Relaxed structures: ZrH2

One point defect at a time was put into ZrH2: Zr vacancy; H interstitial; B interstitial. The perfect cell has 24 atoms. Its lattice was held, and the atoms relaxed.

A neutral Zr vacancy in ZrH2 (I4/mmm), 24-atom cell, relaxed in r2SCAN (doubtful: the cell, or its vacuum, may be too small for this result):
{"group": "I4/mmm", "cell": {"a": 7.057, "c": 8.821}, "sites": [["H", "16n", 0, 0.2472, 0.3747], ["H", "16n", 0, 0.2576, 0.127], ["Zr", "2b", 0, 0, 0.5], ["Zr", "4c", 0, 0.5, 0], ["Zr", "8f", 0.25, 0.25, 0.25]]}

A neutral Zr vacancy in ZrH2 (I4/mmm), 24-atom cell, relaxed in PBEsol (doubtful: the cell, or its vacuum, may be too small for this result):
{"group": "I4/mmm", "cell": {"a": 7.045, "c": 8.627}, "sites": [["H", "16n", 0, 0.2471, 0.3747], ["H", "16n", 0, 0.2531, 0.1242], ["Zr", "2b", 0, 0, 0.5], ["Zr", "4c", 0, 0.5, 0], ["Zr", "8f", 0.25, 0.25, 0.25]]}

A neutral H interstitial in ZrH2 (I4/mmm), 24-atom cell, relaxed in r2SCAN:
{"group": "I4/mmm", "cell": {"a": 7.057, "c": 8.821}, "sites": [["H", "2a", 0, 0, 0], ["H", "16n", 0, 0.2493, 0.3751], ["H", "16n", 0, 0.2557, 0.1273], ["Zr", "4d", 0, 0.5, 0.25], ["Zr", "4e", 0, 0, 0.249], ["Zr", "8h", 0.2494, 0.2494, 0.5]]}

A neutral H interstitial in ZrH2 (I4/mmm), 24-atom cell, relaxed in PBEsol:
{"group": "I4/mmm", "cell": {"a": 7.045, "c": 8.627}, "sites": [["H", "2a", 0, 0, 0], ["H", "16n", 0, 0.2498, 0.3754], ["H", "16n", 0, 0.2546, 0.1276], ["Zr", "4d", 0, 0.5, 0.25], ["Zr", "4e", 0, 0, 0.2503], ["Zr", "8h", 0.25, 0.25, 0.5]]}

A neutral B interstitial in ZrH2 (I4/mmm), 24-atom cell, relaxed in r2SCAN:
{"group": "I4/mmm", "cell": {"a": 7.057, "c": 8.821}, "sites": [["B", "2a", 0, 0, 0], ["H", "16n", 0, 0.2501, 0.3794], ["H", "16n", 0, 0.2635, 0.1316], ["Zr", "4d", 0, 0.5, 0.25], ["Zr", "4e", 0, 0, 0.2535], ["Zr", "8h", 0.2427, 0.2427, 0]]}

A neutral B interstitial in ZrH2 (I4/mmm), 24-atom cell, relaxed in PBEsol:
{"group": "I4/mmm", "cell": {"a": 7.045, "c": 8.627}, "sites": [["B", "2a", 0, 0, 0], ["H", "16n", 0, 0.2518, 0.38], ["H", "16n", 0, 0.2598, 0.1322], ["Zr", "4d", 0, 0.5, 0.25], ["Zr", "4e", 0, 0, 0.2571], ["Zr", "8h", 0.2428, 0.2428, 0]]}
